Relaxed structures: In3AlAs4

In In3AlAs4, every As atom was replaced by P or Sb. Each began in the structure of In3AlAs4, and the atoms and the lattice relaxed within its symmetry.

In3AlAs4 (I-42m), relaxed in PBEsol (VASP):
{"group": "I-42m", "cell": {"a": 5.983, "c": 11.954}, "sites": [["Al", "2a", 0, 0, 0], ["As", "8i", 0.2376, 0.2376, 0.8801], ["In", "2b", 0, 0, 0.5], ["In", "4d", 0, 0.5, 0.25]]}

In3AlP4 (I-42m), relaxed in LDA (GPAW):
{"group": "I-42m", "cell": {"a": 5.72, "c": 11.425}, "sites": [["Al", "2a", 0, 0, 0], ["In", "2b", 0, 0, 0.5], ["In", "4d", 0, 0.5, 0.25], ["P", "8i", 0.2376, 0.2376, 0.8802]]}

In3AlSb4 (I-42m), relaxed in PBEsol (VASP):
{"group": "I-42m", "cell": {"a": 6.429, "c": 12.85}, "sites": [["Al", "2a", 0, 0, 0], ["In", "2b", 0, 0, 0.5], ["In", "4d", 0, 0.5, 0.25], ["Sb", "8i", 0.2401, 0.2401, 0.879]]}

In3AlSb4 (I-42m), relaxed in LDA (GPAW):
{"group": "I-42m", "cell": {"a": 6.346, "c": 12.685}, "sites": [["Al", "2a", 0, 0, 0], ["In", "2b", 0, 0, 0.5], ["In", "4d", 0, 0.5, 0.25], ["Sb", "8i", 0.2405, 0.2405, 0.8788]]}

In3AlP4 (I-42m), held on the lattice of In3AlAs4, relaxed in PBEsol (VASP):
{"group": "I-42m", "cell": {"a": 5.983, "c": 11.954}, "sites": [["Al", "2a", 0, 0, 0], ["In", "2b", 0, 0, 0.5], ["In", "4d", 0, 0.5, 0.25], ["P", "8i", 0.2371, 0.2371, 0.8802]]}
